Computed properties of Cr6PGe5 (R32)

This crystal was modelled from Cr6PAs5 (R32; itself made from CrAs by substitution) by replacing As by Ge.

We optimised the atoms and lattice with plane-wave PBEsol in Quantum ESPRESSO, keeping the symmetry. For comparison we relaxed it with the machine-learned potential SevenNet-l3i5.

Computing times, on virtual CPUs of a shared server
Method | k-points | One run
PBEsol (Quantum ESPRESSO) | 6×6×6 | 2.8 min on 8 CPUs
SevenNet-l3i5 | n/a | 1.3 s on 1 CPU
One run is the wall time to compute the 12-atom cell from scratch, at fixed geometry with those k-points, plus any analysis of its bands, orbitals and charges, which differs between methods.

The cell's proportions changed by 43% as it relaxed. The density of states is a broadened average over interpolated bands, and can be 20% or more from the value at the Fermi level itself. The properties listed below are for a state with no moment on Cr. The formation energy's elemental references include orthorhombic P.

Property | Method and value
Formation energy (eV/atom) | PBEsol gives −0.061, SevenNet-l3i5 gives −0.010
Volume per atom (Å³) | PBEsol gives 13.09, SevenNet-l3i5 gives 13.94
Bulk modulus (GPa) | SevenNet-l3i5 gives 72
Density of states within 0.4 eV of E_F (states/eV per atom) | PBEsol gives 0.84

It has no band gap in PBEsol, and the states at the Fermi level are mainly Cr d.

At 0 K, SevenNet-l3i5 finds no imaginary vibration at the zone centre.

The crystal is trigonal, R32 (No. 155, hexagonal axes), with a = 5.201 Å, c = 20.123 Å. Its sites are P 3b (0, 0, 1/2); Cr 18f (0.0129, 0.3481, 0.0862); Ge 6c (0, 0, 0.1664), 9d (0, 0.6715, 0).